Relaxed structures: Ta3Nb5N8

The Nb and Ta atoms of Ta3Nb5N8 were arranged in different patterns on the sites that they share. All patterns used one cell of 16 atoms with 8 of these sites, and the atoms and the lattice relaxed.

Ta3Nb5N8 (P-6m2), P-6m2 order with 19% unlike pairs, relaxed in PBEsol (VASP):
{"group": "P-6m2", "cell": {"a": 2.931, "c": 22.906}, "sites": [["N", "2i", "2/3", "1/3", 0.0624], ["N", "2i", "2/3", "1/3", 0.1876], ["N", "2i", "2/3", "1/3", 0.3121], ["N", "2i", "2/3", "1/3", 0.4377], ["Nb", "1a", 0, 0, 0], ["Nb", "2g", 0, 0, 0.1247], ["Nb", "2g", 0, 0, 0.3749], ["Ta", "1b", 0, 0, 0.5], ["Ta", "2g", 0, 0, 0.2498]]}

Ta3Nb5N8 (P-6m2), P-6m2 order with 6% unlike pairs, relaxed in r2SCAN (VASP):
{"group": "P-6m2", "cell": {"a": 2.948, "c": 23.054}, "sites": [["N", "2i", "2/3", "1/3", 0.0625], ["N", "2i", "2/3", "1/3", 0.1874], ["N", "2i", "2/3", "1/3", 0.3128], ["N", "2i", "2/3", "1/3", 0.4374], ["Nb", "1a", 0, 0, 0], ["Nb", "2g", 0, 0, 0.1248], ["Nb", "2g", 0, 0, 0.2497], ["Ta", "1b", 0, 0, 0.5], ["Ta", "2g", 0, 0, 0.3747]]}

Ta3Nb5N8 (P-6m2), P-6m2 order with 6% unlike pairs, relaxed in PBEsol (VASP):
{"group": "P-6m2", "cell": {"a": 2.931, "c": 22.901}, "sites": [["N", "2i", "2/3", "1/3", 0.0624], ["N", "2i", "2/3", "1/3", 0.1872], ["N", "2i", "2/3", "1/3", 0.3124], ["N", "2i", "2/3", "1/3", 0.4374], ["Nb", "1a", 0, 0, 0], ["Nb", "2g", 0, 0, 0.1247], ["Nb", "2g", 0, 0, 0.2495], ["Ta", "1b", 0, 0, 0.5], ["Ta", "2g", 0, 0, 0.3746]]}
